Relaxed structures: HfVS4

In HfVS4, every V atom was replaced by Zr, Sn or Pt. Each began in the structure of HfVS4, and the atoms and the lattice relaxed within its symmetry.

HfZrS4 (P-4m2), held on the lattice of HfVS4, relaxed in PBEsol (GPAW):
{"group": "P-4m2", "cell": {"a": 4.205, "c": 6.107}, "sites": [["Hf", "1a", 0, 0, 0], ["S", "2g", 0, 0.5, 0.2117], ["S", "2g", 0, 0.5, 0.7138], ["Zr", "1c", 0.5, 0.5, 0.5]]}
